Relaxed structures from a DFT study of interstitial Ru in Ta3N5 (Cmcm)

They can include metastable forms and reference structures, such as a clean host or a free molecule. Learned potentials proposed many of the starting structures, and made any amorphous part.

A periodic cell (N50RuTa30, charge +2), relaxed in DD-RSH-CAM:
81
Lattice="0 -10.2616 0 0 0 10.2984 -9.6807 -5.1308 0" pbc="T T T"
Ta -0.068 -1.45 0.48
Ta -7.735 -11.681 0.603
Ta -3.883 -11.649 0.593
Ta -5.79 -6.512 0.614
Ta -1.947 -6.518 0.619
N -5.809 -12.265 0.752
N -3.871 -7.13 0.757
N -0.005 -7.142 0.759
N -1.953 -1.986 0.757
N -7.751 -7.04 0.865
N -9.54 -14.935 1.222
N -7.726 -9.82 1.174
N -3.859 -9.806 1.204
N -5.85 -4.662 1.221
N -1.927 -4.658 1.203
N -7.741 -12.686 2.565
Ta -7.662 -8.369 2.566
Ta -3.864 -8.3 2.565
Ta 0 -8.2 2.564
N -5.777 -7.67 2.564
N -1.934 -7.556 2.567
N -9.637 -7.545 2.567
Ru -8.446 -5.847 2.566
Ta -5.798 -3.127 2.565
Ta -1.947 -3.118 2.564
N -3.864 -2.49 2.564
N -9.523 -14.934 3.916
N -3.852 -9.807 3.931
N -5.838 -4.662 3.912
N -1.931 -4.658 3.928
N -7.743 -9.82 3.96
N -7.751 -7.041 4.266
N -5.809 -12.264 4.376
N -3.872 -7.13 4.374
N -0.007 -7.141 4.372
N -1.953 -1.987 4.371
Ta -7.738 -11.683 4.532
Ta -3.883 -11.649 4.541
Ta -5.79 -6.511 4.523
Ta -1.948 -6.516 4.518
Ta -0.068 -1.45 4.653
Ta -7.732 -8.946 5.769
Ta -3.876 -8.906 5.757
Ta 0 -8.897 5.765
Ta -5.803 -3.775 5.763
Ta -1.957 -3.808 5.769
N -7.737 -13.413 5.908
N -9.67 -8.284 5.899
N -5.82 -8.29 5.892
N -1.93 -8.302 5.901
N -3.869 -3.179 5.908
N -5.803 -5.632 6.349
N -7.729 -10.756 6.377
N -3.89 -10.762 6.359
N -1.928 -5.639 6.367
N -0.064 -0.486 6.389
N -9.672 -13.023 7.715
N -5.8 -12.986 7.716
Ta -7.723 -12.306 7.714
Ta -3.855 -12.289 7.716
N -3.874 -7.852 7.718
N -7.744 -7.84 7.717
Ta -9.672 -7.167 7.717
Ta -5.808 -7.155 7.716
Ta -1.937 -7.177 7.718
N -1.929 -2.726 7.716
N -0.054 -0.486 9.042
N -7.754 -10.759 9.05
N -3.883 -10.763 9.069
N -5.797 -5.633 9.081
N -1.935 -5.638 9.066
N -7.738 -13.414 9.523
N -9.668 -8.284 9.535
N -5.822 -8.293 9.543
N -1.93 -8.302 9.534
N -3.87 -3.18 9.526
Ta -7.732 -8.951 9.658
Ta -3.878 -8.906 9.671
Ta -0.002 -8.895 9.668
Ta -5.806 -3.777 9.663
Ta -1.96 -3.804 9.658

A periodic cell (N50RuTa30, charge +1, net moment 1 μB), relaxed in DD-RSH-CAM:
81
Lattice="0 -10.2616 0 0 0 10.2984 -9.6807 -5.1308 0" pbc="T T T"
Ta -7.783 -11.657 0.593
Ta -3.828 -11.665 0.585
Ta -9.676 -6.503 0.6
Ta -5.808 -6.53 0.616
Ta -1.939 -6.506 0.606
N -0.025 -7.144 0.748
N -5.806 -11.906 0.824
N -7.753 -7.099 0.769
N -3.871 -7.095 0.764
N -1.91 -2.012 0.753
N -5.807 -4.59 1.14
N -7.957 -9.789 1.226
N -3.667 -9.794 1.222
N -0.014 -9.787 1.208
Ru -5.81 -9.738 1.243
N -1.938 -4.657 1.207
N -7.745 -12.721 2.546
N -5.813 -7.795 2.459
N -3.88 -2.454 2.55
Ta -3.826 -8.252 2.582
Ta -0.012 -8.267 2.558
Ta -7.808 -8.247 2.593
N -1.91 -7.541 2.576
Ta -5.821 -3.146 2.588
Ta -1.945 -3.135 2.561
N -0.036 -2.413 2.587
N -7.753 -9.792 3.931
N -3.849 -9.792 3.928
N -0.007 -9.786 3.929
N -5.813 -4.673 3.901
N -1.92 -4.655 3.927
N -3.884 -7.103 4.346
N -5.813 -12.275 4.383
N -9.677 -12.247 4.379
N -7.737 -7.103 4.353
N -1.947 -1.987 4.383
Ta -3.861 -11.65 4.515
Ta -7.758 -11.648 4.52
Ta -1.924 -6.499 4.524
Ta -0.013 -1.371 4.52
Ta -5.806 -6.506 4.572
Ta -3.861 -8.913 5.747
Ta -5.808 -3.728 5.746
Ta -7.75 -8.909 5.752
Ta -0.002 -8.897 5.758
Ta -1.93 -3.764 5.759
N -7.741 -13.422 5.906
N -9.669 -8.286 5.909
N -5.802 -8.293 5.904
N -1.938 -8.286 5.912
N -3.868 -3.16 5.901
N -7.736 -10.753 6.35
N -3.886 -10.753 6.348
N -5.8 -5.63 6.343
N -1.937 -5.614 6.359
N -0.009 -0.483 6.36
N -9.668 -12.956 7.719
N -5.802 -12.978 7.692
Ta -7.739 -12.269 7.714
Ta -3.849 -12.271 7.707
N -7.731 -7.84 7.728
N -3.873 -7.842 7.732
Ta -5.794 -7.161 7.683
Ta -9.673 -7.141 7.715
Ta -1.914 -7.142 7.716
N -1.934 -2.695 7.714
N -7.78 -10.741 9.047
N -3.829 -10.743 9.042
N -5.813 -5.635 9.043
N -9.662 -5.612 9.069
N -1.935 -5.615 9.068
N -7.721 -13.398 9.548
N -1.924 -8.283 9.514
N -3.886 -3.138 9.544
N -0.008 -3.15 9.513
Ta -7.766 -8.898 9.642
Ta -3.855 -8.903 9.636
N -5.805 -8.301 9.581
Ta -5.812 -3.819 9.58
Ta -0.009 -8.891 9.675
Ta -1.932 -3.765 9.675

A periodic cell (N50RuTa30), relaxed in DD-RSH-CAM:
81
Lattice="0 -10.2616 0 0 0 10.2984 -9.6807 -5.1308 0" pbc="T T T"
Ta -7.764 -11.622 0.63
Ta -3.905 -11.615 0.636
Ta -1.956 -6.552 0.607
Ta -5.83 -6.493 0.634
Ta -0.008 -1.354 0.635
N -1.962 -1.972 0.74
N -5.835 -12.237 0.763
N -7.768 -7.104 0.762
N -3.9 -7.108 0.765
N -0.021 -7.106 0.774
N -7.774 -9.774 1.227
N -3.897 -9.772 1.22
N -0.027 -9.77 1.222
N -1.973 -4.659 1.171
N -5.821 -4.643 1.228
Ta -1.976 -3.11 2.508
N -0.033 -2.424 2.55
N -7.766 -12.685 2.589
Ta -3.922 -8.257 2.59
Ta -0.021 -8.254 2.599
Ta -7.799 -8.236 2.587
N -5.843 -7.554 2.584
N -1.965 -7.558 2.554
Ta -5.827 -3.102 2.588
N -3.895 -2.42 2.559
N -7.779 -9.771 3.935
N -3.894 -9.78 3.913
N -0.021 -9.785 3.916
N -1.95 -4.682 3.88
N -5.833 -4.638 3.935
N -1.958 -2.145 4.29
N -5.799 -12.216 4.383
N -7.804 -7.093 4.386
N -3.898 -7.119 4.406
N -0.03 -7.122 4.407
Ta -7.723 -11.63 4.542
Ta -5.868 -6.495 4.542
Ta -1.958 -6.468 4.454
Ta -3.81 -11.612 4.576
Ta -0.099 -1.353 4.575
Ta -1.951 -3.746 5.738
Ta -9.675 -13.986 5.758
Ta -7.772 -8.876 5.756
Ta -3.929 -8.855 5.752
Ta -5.82 -3.742 5.762
N -7.733 -13.366 5.903
N -5.863 -8.241 5.91
N -3.878 -3.161 5.943
N -1.959 -8.579 5.99
N -0.027 -3.165 5.954
N -1.965 -5.671 6.303
N -7.741 -10.725 6.372
N -4.101 -10.713 6.41
N -9.503 -5.586 6.407
N -5.845 -5.591 6.369
Ru -1.963 -10.678 6.537
N -1.955 -2.41 7.617
N -5.855 -12.981 7.741
Ta -7.748 -12.249 7.719
N -7.731 -7.839 7.75
N -3.894 -7.796 7.716
N -0.012 -7.793 7.709
Ta -5.827 -7.117 7.723
Ta -1.943 -7.117 7.742
Ta -3.927 -12.256 7.762
Ta -9.651 -7.132 7.771
N -1.945 -5.605 9.047
N -7.752 -10.735 9.091
N -3.928 -10.728 9.106
N -9.664 -5.596 9.102
N -5.846 -5.605 9.091
N -7.769 -13.404 9.544
N -5.823 -8.276 9.545
N -1.952 -8.258 9.545
N -3.882 -3.172 9.503
N -0.033 -3.168 9.513
Ta -7.758 -8.886 9.682
Ta -3.912 -8.871 9.675
Ta -0.005 -8.878 9.686
Ta -5.844 -3.757 9.685
Ta -1.964 -3.772 9.719

A periodic cell (N50RuTa30, charge -1, net moment 1 μB), relaxed in DD-RSH-CAM:
81
Lattice="0 -10.2616 0 0 0 10.2984 -9.6807 -5.1308 0" pbc="T T T"
Ta -7.669 -11.62 0.614
Ta -3.949 -11.619 0.596
Ta -5.81 -6.565 0.605
Ta -1.91 -6.486 0.612
Ta -0.03 -1.349 0.607
N -5.809 -12.395 0.739
N -9.655 -12.23 0.755
N -7.786 -7.079 0.766
N -3.845 -7.066 0.764
N -1.964 -1.973 0.762
N -3.676 -9.773 1.242
N -0.017 -9.76 1.221
Ru -5.792 -9.443 1.197
N -5.819 -4.713 1.228
N -1.925 -4.632 1.221
N -7.928 -9.777 1.251
Ta -9.674 -13.352 2.55
N -7.727 -12.691 2.569
Ta -7.802 -8.213 2.599
Ta -3.833 -8.214 2.596
N -5.818 -7.681 2.565
N -1.895 -7.513 2.578
Ta -5.821 -3.17 2.558
Ta -1.966 -3.088 2.55
N -3.9 -2.428 2.575
N -0.051 -2.374 2.591
N -7.761 -9.767 3.947
N -3.851 -9.765 3.941
N -0.001 -9.761 3.93
N -5.811 -4.678 3.93
N -1.938 -4.631 3.928
N -5.814 -12.265 4.389
N -9.669 -12.221 4.385
N -7.76 -7.084 4.391
N -3.863 -7.08 4.381
N -1.957 -1.961 4.389
Ta -7.737 -11.629 4.534
Ta -3.883 -11.629 4.526
Ta -1.917 -6.473 4.531
Ta -0.021 -1.347 4.526
Ta -5.81 -6.502 4.562
Ta -7.749 -8.882 5.768
Ta -3.866 -8.889 5.765
Ta -0.002 -8.873 5.761
Ta -5.81 -3.742 5.768
Ta -1.935 -3.741 5.76
N -7.742 -13.411 5.907
N -9.679 -8.267 5.918
N -5.803 -8.289 5.916
N -1.931 -8.265 5.92
N -3.871 -3.148 5.902
N -7.713 -10.734 6.361
N -3.904 -10.735 6.358
N -5.808 -5.627 6.366
N -1.915 -5.591 6.367
N -0.021 -0.459 6.368
N -5.802 -12.998 7.695
N -9.67 -12.941 7.715
Ta -7.726 -12.27 7.729
Ta -3.859 -12.272 7.726
N -7.747 -7.813 7.737
N -3.86 -7.812 7.737
Ta -5.793 -7.132 7.731
Ta -1.907 -7.121 7.731
N -1.937 -2.684 7.71
Ta 0 -1.992 7.727
N -3.827 -10.744 9.04
N -7.792 -10.749 9.052
N -5.801 -5.648 9.075
N -1.918 -5.588 9.075
N -0.017 -0.458 9.075
N -7.734 -13.42 9.52
N -5.809 -8.352 9.542
N -1.914 -8.25 9.531
N -3.878 -3.152 9.519
N -0.02 -3.124 9.525
Ta -7.761 -8.899 9.663
Ta -3.864 -8.898 9.657
Ta -0.001 -8.864 9.69
Ta -5.814 -3.781 9.692
Ta -1.942 -3.735 9.693

A periodic cell (N50RuTa30, charge -2), relaxed in DD-RSH-CAM:
81
Lattice="0 -10.2616 0 0 0 10.2984 -9.6807 -5.1308 0" pbc="T T T"
Ta -7.773 -11.622 0.644
Ta -5.816 -6.535 0.617
Ta -1.952 -6.507 0.626
Ta -0.001 -1.38 0.625
N -5.828 -12.222 0.738
Ta -3.865 -11.635 0.652
N -7.757 -7.114 0.761
N -3.887 -7.111 0.766
N -0.029 -7.118 0.765
N -1.935 -1.984 0.767
N -7.749 -9.78 1.229
N -3.901 -9.781 1.228
N -0.022 -9.792 1.229
N -5.825 -4.657 1.17
N -1.936 -4.66 1.231
N -7.776 -12.714 2.545
N -5.825 -7.519 2.548
Ta -5.842 -3.114 2.503
N -3.876 -2.45 2.536
Ta -7.772 -8.25 2.609
Ta -3.901 -8.249 2.614
Ta -0.024 -8.247 2.594
N -1.954 -7.563 2.578
Ta -1.966 -3.117 2.593
N -0.016 -2.426 2.579
N -7.754 -9.771 3.913
N -3.887 -9.767 3.92
N -0.036 -9.789 3.936
N -1.932 -4.657 3.935
N -5.817 -4.628 3.913
N -5.817 -12.324 4.214
N -9.679 -12.244 4.388
N -7.76 -7.091 4.383
N -3.887 -7.091 4.381
N -1.97 -1.98 4.387
Ta -5.821 -6.46 4.538
Ta -1.92 -6.517 4.549
Ta -7.664 -11.615 4.591
Ta -3.969 -11.613 4.596
Ta -0.035 -1.386 4.55
Ta -5.814 -3.678 5.718
Ta -7.672 -8.896 5.758
Ta -3.96 -8.886 5.771
Ta -0.033 -8.887 5.759
Ta -1.922 -3.755 5.758
N -7.773 -13.443 5.938
N -9.673 -8.272 5.912
N -1.967 -8.275 5.902
N -5.818 -8.122 5.902
N -3.856 -3.169 5.941
N -7.942 -10.739 6.427
N -3.727 -10.733 6.428
N -1.917 -5.611 6.375
N -5.813 -5.528 6.375
N -0.039 -0.481 6.377
Ru -5.847 -10.986 6.542
N -5.811 -12.776 7.743
N -0.066 -7.876 7.738
N -7.736 -7.815 7.736
N -3.896 -7.811 7.726
Ta -9.67 -7.157 7.704
Ta -1.953 -7.151 7.705
Ta -5.807 -7.074 7.698
Ta -7.802 -12.3 7.774
N -1.892 -2.754 7.751
Ta -3.831 -2.032 7.787
N -7.796 -10.751 9.11
N -3.844 -10.746 9.109
N -5.813 -5.587 9.059
N -1.945 -5.623 9.085
N -0.024 -0.493 9.085
N -7.775 -13.455 9.537
N -9.67 -8.291 9.547
N -5.817 -8.262 9.541
N -1.968 -8.289 9.545
N -3.864 -3.183 9.555
Ta -7.753 -8.888 9.68
Ta -3.896 -8.891 9.693
Ta -0.044 -8.911 9.686
Ta -5.827 -3.764 9.681
Ta -1.927 -3.775 9.683

A periodic cell (N50RuTa30, charge +4, net moment 2 μB), relaxed in DD-RSH-CAM:
81
Lattice="0 -10.2616 0 0 0 10.2984 -9.6807 -5.1308 0" pbc="T T T"
Ta -3.872 -11.653 0.607
Ta -7.74 -11.637 0.606
Ta -5.757 -6.556 0.591
Ta -1.932 -6.521 0.615
Ta -0.046 -1.426 0.591
N -9.67 -12.291 0.74
N -5.821 -12.288 0.737
N -3.855 -7.103 0.776
N -1.953 -1.966 0.778
N -7.742 -6.91 0.974
N -7.741 -9.75 1.146
N -3.859 -9.797 1.194
N -1.949 -4.663 1.194
N -9.331 -14.936 1.289
N -6.158 -4.673 1.282
Ta -9.654 -13.302 2.567
Ta -5.844 -13.308 2.567
N -7.749 -12.481 2.567
Ta -7.758 -8.336 2.566
Ta -3.867 -8.295 2.565
N -5.78 -7.659 2.567
N -1.904 -7.576 2.566
Ru -7.75 -5.369 2.571
Ta -1.961 -3.163 2.567
N -3.912 -2.479 2.567
N -0.029 -2.541 2.569
N -9.333 -14.937 3.844
N -6.155 -4.678 3.843
N -3.854 -9.796 3.94
N -1.94 -4.663 3.945
N -7.73 -9.752 3.994
N -7.745 -6.913 4.167
N -9.671 -12.293 4.392
N -5.819 -12.292 4.397
N -3.856 -7.102 4.355
N -1.955 -1.966 4.357
Ta -3.872 -11.65 4.528
Ta -7.742 -11.643 4.53
Ta -5.759 -6.555 4.54
Ta -1.935 -6.523 4.523
Ta -0.049 -1.423 4.541
Ta -9.669 -14.001 5.798
Ta -7.743 -8.945 5.827
Ta -3.867 -8.918 5.763
Ta -1.936 -3.787 5.767
Ta -5.816 -3.737 5.798
N -7.74 -13.369 5.922
N -1.929 -8.302 5.897
N -9.647 -8.232 5.858
N -5.829 -8.232 5.861
N -3.869 -3.176 5.9
N -5.704 -5.602 6.327
N -0.096 -0.472 6.327
N -3.912 -10.759 6.365
N -7.756 -10.734 6.404
N -1.9 -5.625 6.368
N -9.675 -13.039 7.717
N -5.801 -13.034 7.716
Ta -7.731 -12.298 7.715
Ta -3.828 -12.283 7.72
N -7.737 -7.78 7.719
N -3.882 -7.835 7.717
Ta -9.679 -7.094 7.717
Ta -5.78 -7.094 7.714
Ta -1.955 -7.148 7.717
N -1.908 -2.699 7.719
N -7.743 -10.739 9.031
N -3.904 -10.757 9.066
N -5.698 -5.602 9.103
N -1.893 -5.626 9.065
N -0.095 -0.472 9.106
N -7.74 -13.372 9.51
N -1.93 -8.303 9.54
N -3.869 -3.174 9.537
Ta -9.67 -14 9.639
Ta -7.743 -8.95 9.599
N -9.647 -8.232 9.576
N -5.834 -8.23 9.575
Ta -5.819 -3.741 9.639
Ta -3.867 -8.914 9.67
Ta -1.939 -3.787 9.667

A periodic cell (N50RuTa30, net moment 2 μB), relaxed in DD-RSH-CAM:
81
Lattice="0 -10.2616 0 0 0 10.2984 -9.6807 -5.1308 0" pbc="T T T"
Ta -7.752 -11.64 0.613
Ta -3.86 -11.645 0.601
Ta -5.811 -6.54 0.606
Ta -1.93 -6.493 0.616
Ta -0.01 -1.357 0.607
N -5.807 -12.25 0.75
N -7.771 -7.088 0.77
N -3.859 -7.083 0.763
N 0 -7.117 0.755
N -1.936 -1.991 0.763
N -7.963 -9.783 1.24
N -3.658 -9.788 1.232
N -0.012 -9.77 1.216
Ru -5.804 -9.535 1.205
N -5.816 -4.666 1.213
N -1.938 -4.641 1.218
N -5.817 -7.697 2.539
N -7.741 -12.692 2.567
Ta -7.803 -8.223 2.604
Ta -3.835 -8.226 2.597
Ta -0.004 -8.242 2.563
N -1.905 -7.523 2.578
Ta -5.821 -3.141 2.56
Ta -1.953 -3.11 2.568
N -3.886 -2.43 2.572
N -0.043 -2.389 2.593
N -7.753 -9.771 3.946
N -3.854 -9.77 3.941
N -0.004 -9.765 3.932
N -5.811 -4.662 3.925
N -1.927 -4.636 3.933
N -5.814 -12.257 4.385
N -9.675 -12.229 4.387
N -7.752 -7.084 4.38
N -3.871 -7.083 4.371
N -1.952 -1.968 4.392
Ta -7.745 -11.63 4.533
Ta -3.875 -11.631 4.527
Ta -1.921 -6.48 4.536
Ta -0.017 -1.35 4.53
Ta -5.809 -6.492 4.564
Ta -7.746 -8.885 5.769
Ta -3.867 -8.889 5.765
Ta -0.002 -8.876 5.765
Ta -5.81 -3.732 5.758
Ta -1.934 -3.742 5.766
N -7.741 -13.407 5.911
N -9.675 -8.268 5.918
N -5.803 -8.279 5.919
N -1.934 -8.268 5.92
N -3.872 -3.145 5.906
N -7.728 -10.733 6.365
N -3.892 -10.734 6.362
N -5.805 -5.618 6.36
N -1.929 -5.594 6.367
N -0.016 -0.463 6.369
N -5.802 -12.975 7.708
N -9.668 -12.941 7.717
Ta -7.726 -12.266 7.723
Ta -3.86 -12.267 7.717
N -7.74 -7.813 7.736
N -3.866 -7.814 7.739
Ta -9.678 -7.126 7.722
Ta -5.794 -7.125 7.722
Ta -1.91 -7.125 7.728
N -1.937 -2.68 7.712
N -7.75 -10.741 9.067
N -3.863 -10.741 9.058
N -5.807 -5.618 9.073
N -1.918 -5.599 9.076
N -0.004 -0.465 9.077
N -7.738 -13.405 9.533
N -1.918 -8.261 9.524
N -3.87 -3.144 9.53
N -0.016 -3.13 9.519
N -5.809 -8.318 9.552
Ta -7.768 -8.887 9.657
Ta -3.858 -8.89 9.651
Ta -0.006 -8.875 9.68
Ta -5.812 -3.764 9.68
Ta -1.935 -3.751 9.684

A periodic cell (N50RuTa30, charge +6, net moment 2 μB), relaxed in DD-RSH-CAM:
81
Lattice="0 -10.2616 0 0 0 10.2984 -9.6807 -5.1308 0" pbc="T T T"
Ru -5.803 -10.202 0.251
Ta -9.625 -6.507 0.632
Ta -1.984 -6.506 0.637
N -5.812 -12.172 0.741
Ta -7.892 -11.858 0.71
Ta -3.725 -11.877 0.67
N -7.729 -7.264 0.71
N -3.891 -7.285 0.697
Ta -5.811 -6.517 0.679
N -0.088 -7.106 0.774
N -1.849 -1.986 0.777
N -9.652 -14.923 1.204
N -1.991 -4.664 1.207
N -5.804 -4.634 1.194
N -7.39 -9.875 1.267
N -4.277 -9.861 1.298
N -3.863 -2.456 2.547
N -7.766 -12.745 2.55
Ta -0.07 -8.311 2.619
N -9.653 -7.596 2.584
N -1.969 -7.599 2.58
N -5.812 -7.463 2.587
Ta -5.816 -3.163 2.625
Ta -1.883 -3.169 2.615
Ta -7.744 -8.229 2.658
Ta -3.889 -8.217 2.653
N -7.769 -9.777 3.916
N -3.861 -9.775 3.9
N -0.012 -9.784 3.948
N -5.795 -4.633 3.939
N -1.917 -4.649 3.942
N -9.678 -12.242 4.371
N -5.814 -12.231 4.365
N -7.745 -7.108 4.379
N -3.875 -7.103 4.388
N -1.946 -1.981 4.37
Ta -3.872 -11.639 4.542
Ta -5.808 -6.489 4.524
Ta -1.914 -6.494 4.541
Ta -0.021 -1.371 4.543
Ta -7.756 -11.635 4.554
Ta -7.747 -8.871 5.744
Ta -3.864 -8.865 5.735
Ta -9.67 -14 5.766
Ta -5.811 -3.717 5.767
Ta -1.94 -3.731 5.763
N -7.729 -13.367 5.928
N -5.806 -8.261 5.906
N -1.924 -8.266 5.925
N -3.88 -3.097 5.928
N -0.001 -3.131 5.925
N -7.751 -10.714 6.377
N -3.866 -10.709 6.372
N -5.827 -5.583 6.369
N -1.901 -5.583 6.357
N -0.035 -0.458 6.363
Ta -5.813 -7.048 7.644
N -5.799 -12.973 7.745
N -9.62 -12.883 7.732
Ta -7.694 -12.212 7.708
Ta -3.891 -12.215 7.697
N -7.744 -7.791 7.722
N -3.865 -7.765 7.696
Ta -1.818 -7.076 7.669
N -1.981 -2.639 7.727
Ta -0.086 -1.96 7.675
N -5.812 -5.657 9.109
N -9.617 -5.638 9.089
N -1.972 -5.638 9.091
N -7.488 -10.699 9.197
N -4.056 -10.687 9.213
Ta -3.757 -8.732 9.401
Ta -7.851 -8.754 9.46
N -1.871 -8.321 9.485
N -0.057 -3.189 9.491
N -7.738 -13.363 9.591
N -5.802 -8.393 9.581
Ta -5.818 -3.8 9.64
N -3.873 -3.103 9.582
Ta -9.665 -14.073 9.654
Ta -1.949 -3.809 9.658

A periodic cell (N50RuTa30, charge +2), relaxed in HSE06:
81
Lattice="0 -10.2616 0 0 0 10.2984 -9.6807 -5.1308 0" pbc="T T T"
Ta -7.814 -11.711 0.472
Ta -3.85 -11.643 0.612
Ta -5.798 -6.554 0.599
Ta -1.947 -6.519 0.592
Ta -0.009 -1.383 0.618
N -7.749 -7.142 0.755
N -3.871 -7.136 0.751
N -0.018 -7.118 0.759
N -1.932 -1.997 0.756
N -5.816 -12.171 0.868
N -9.67 -14.917 1.204
N -7.599 -9.799 1.222
N -3.911 -9.793 1.22
N -5.791 -4.693 1.168
N -1.922 -4.676 1.202
N -7.694 -12.667 2.567
Ru -6.499 -10.965 2.566
Ta -3.857 -8.257 2.566
Ta -7.745 -8.19 2.565
Ta -0.006 -8.249 2.567
N -9.677 -7.554 2.565
N -5.801 -7.553 2.568
N -1.922 -7.619 2.566
Ta -5.718 -3.246 2.564
Ta -1.923 -3.169 2.563
N -3.836 -2.537 2.564
N -9.673 -14.92 3.933
N -7.583 -9.798 3.916
N -3.902 -9.793 3.914
N -1.916 -4.675 3.929
N -5.805 -4.691 3.961
N -5.817 -12.174 4.263
N -7.748 -7.141 4.377
N -3.871 -7.135 4.378
N -0.018 -7.117 4.371
N -1.933 -2 4.373
Ta -3.851 -11.643 4.524
Ta -5.799 -6.55 4.538
Ta -1.948 -6.517 4.543
Ta -0.008 -1.389 4.516
Ta -7.815 -11.711 4.662
Ta -7.747 -8.894 5.77
Ta -3.869 -8.906 5.765
Ta -0.02 -8.932 5.771
Ta -5.798 -3.825 5.771
Ta -1.944 -3.776 5.755
N -7.733 -13.418 5.9
N -9.678 -8.304 5.899
N -5.803 -8.284 5.907
N -1.934 -8.31 5.908
N -3.889 -3.161 5.89
N -3.869 -10.764 6.348
N -7.809 -10.744 6.393
N -9.674 -5.638 6.362
N -5.795 -5.632 6.383
N -1.955 -5.632 6.36
N -9.678 -12.986 7.718
N -5.811 -12.97 7.714
Ta -7.739 -12.298 7.718
Ta -3.878 -12.289 7.715
N -7.742 -7.887 7.715
N -3.866 -7.856 7.717
Ta -5.79 -7.182 7.717
Ta -1.921 -7.159 7.718
N -1.943 -2.723 7.716
Ta -0.007 -2.047 7.715
N -7.799 -10.743 9.039
N -3.864 -10.765 9.081
N -5.817 -5.633 9.05
N -1.948 -5.631 9.071
N 0 -0.509 9.064
N -7.734 -13.418 9.534
N -9.677 -8.302 9.535
N -5.803 -8.288 9.525
N -1.935 -8.312 9.527
N -3.891 -3.162 9.543
Ta -7.747 -8.891 9.663
Ta -3.871 -8.909 9.663
Ta -0.023 -8.935 9.659
Ta -5.8 -3.824 9.653
Ta -1.945 -3.772 9.672

A periodic cell (N50RuTa30, charge +2), relaxed in DD-RSH-CAM:
81
Lattice="0 -10.2616 0 0 0 10.2984 -9.6807 -5.1308 0" pbc="T T T"
Ta -7.815 -11.712 0.472
Ta -3.85 -11.644 0.612
Ta -5.798 -6.555 0.602
Ta -1.947 -6.519 0.593
Ta -0.008 -1.384 0.619
N -7.749 -7.144 0.757
N -3.872 -7.137 0.753
N -0.018 -7.119 0.759
N -1.931 -1.999 0.758
N -5.816 -12.172 0.869
N -9.67 -14.918 1.204
N -7.603 -9.801 1.22
N -3.909 -9.794 1.22
N -5.79 -4.693 1.168
N -1.923 -4.677 1.201
N -7.694 -12.664 2.567
Ru -6.5 -10.962 2.566
Ta -3.857 -8.26 2.566
Ta -7.746 -8.193 2.565
Ta -0.006 -8.25 2.567
N -9.678 -7.557 2.564
N -5.801 -7.556 2.567
N -1.922 -7.621 2.565
Ta -5.719 -3.247 2.564
Ta -1.924 -3.171 2.563
N -3.837 -2.539 2.564
N -9.672 -14.92 3.933
N -7.586 -9.801 3.918
N -3.9 -9.794 3.915
N -1.916 -4.676 3.93
N -5.805 -4.691 3.961
N -5.816 -12.174 4.262
N -7.748 -7.143 4.375
N -3.871 -7.136 4.376
N -0.019 -7.118 4.37
N -1.933 -2.001 4.372
Ta -3.851 -11.644 4.524
Ta -5.799 -6.55 4.536
Ta -1.948 -6.517 4.542
Ta -0.008 -1.389 4.514
Ta -7.816 -11.712 4.661
Ta -7.747 -8.894 5.771
Ta -3.869 -8.906 5.766
Ta -0.02 -8.932 5.772
Ta -5.797 -3.825 5.772
Ta -1.943 -3.775 5.756
N -7.732 -13.417 5.902
N -9.678 -8.303 5.9
N -5.803 -8.283 5.908
N -1.934 -8.309 5.909
N -3.888 -3.16 5.891
N -3.869 -10.763 6.348
N -7.81 -10.743 6.393
N -9.675 -5.637 6.362
N -5.795 -5.631 6.382
N -1.955 -5.631 6.359
N -9.678 -12.985 7.719
N -5.811 -12.968 7.714
Ta -7.739 -12.297 7.718
Ta -3.877 -12.287 7.715
N -7.741 -7.885 7.715
N -3.866 -7.854 7.717
Ta -5.79 -7.18 7.717
Ta -1.921 -7.157 7.718
N -1.943 -2.721 7.716
Ta -0.006 -2.045 7.715
N -7.799 -10.743 9.04
N -3.863 -10.764 9.081
N -5.818 -5.632 9.051
N -1.948 -5.63 9.072
N 0 -0.508 9.065
N -7.733 -13.417 9.533
N -9.677 -8.301 9.534
N -5.803 -8.287 9.524
N -1.935 -8.311 9.526
N -3.89 -3.162 9.541
Ta -7.747 -8.891 9.662
Ta -3.871 -8.908 9.662
Ta -0.024 -8.935 9.658
Ta -5.799 -3.824 9.652
Ta -1.945 -3.772 9.671
